Relaxed structures: InGaAlP3

In strained InGaAlP3, one In atom in 4 was replaced by Mg or Cd. All runs used one cell of 24 atoms, in which the atoms and the lattice normal to the strained plane relaxed.

InGaAlP3 (P3m1), under +1% of biaxial strain in the (0001) plane (on the ordered crystal's own axes), relaxed in PBEsol:
{"group": "P3m1", "cell": {"a": 3.995, "c": 9.648}, "sites": [["Al", "1c", "2/3", "1/3", 0.6613], ["Ga", "1b", "1/3", "2/3", 0.3405], ["In", "1a", 0, 0, 0.9994], ["P", "1a", 0, 0, 0.7355], ["P", "1b", "1/3", "2/3", 0.0972], ["P", "1c", "2/3", "1/3", 0.416]]}

Mg substituting for In in InGaAlP3 (P3m1), under +1% of biaxial strain in the (0001) plane (on the ordered crystal's own axes), 1 in 4, spin-polarized, relaxed in PBEsol:
{"group": "P3m1", "cell": {"a": 7.99, "c": 9.672}, "sites": [["Al", "1b", "1/3", "2/3", 0.3363], ["Al", "3d", 0.3314, 0.1657, 0.3387], ["Ga", "1c", "2/3", "1/3", 0.6613], ["Ga", "3d", 0.1671, 0.3343, 0.6596], ["In", "3d", 0.0052, 0.5026, 0.9988], ["Mg", "1a", 0, 0, 0.0114], ["P", "1a", 0, 0, 0.2691], ["P", "1b", "1/3", "2/3", 0.5814], ["P", "1c", "2/3", "1/3", 0.9043], ["P", "3d", 0.1626, 0.3251, 0.9011], ["P", "3d", 0.3349, 0.1675, 0.5841], ["P", "3d", 0.5002, 0.0005, 0.263]]}

Cd substituting for In in InGaAlP3 (P3m1), under +1% of biaxial strain in the (0001) plane (on the ordered crystal's own axes), 1 in 4, relaxed in PBEsol:
{"group": "P3m1", "cell": {"a": 7.99, "c": 9.678}, "sites": [["Al", "1b", "1/3", "2/3", 0.3367], ["Al", "3d", 0.3315, 0.1658, 0.3388], ["Cd", "1a", 0, 0, 0.0096], ["Ga", "1c", "2/3", "1/3", 0.6607], ["Ga", "3d", 0.167, 0.334, 0.6593], ["In", "3d", 0.0028, 0.5014, 0.0002], ["P", "1a", 0, 0, 0.2681], ["P", "1b", "1/3", "2/3", 0.5814], ["P", "1c", "2/3", "1/3", 0.9035], ["P", "3d", 0.1645, 0.3289, 0.9009], ["P", "3d", 0.3346, 0.1673, 0.584], ["P", "3d", 0.5002, 0.0004, 0.2635]]}
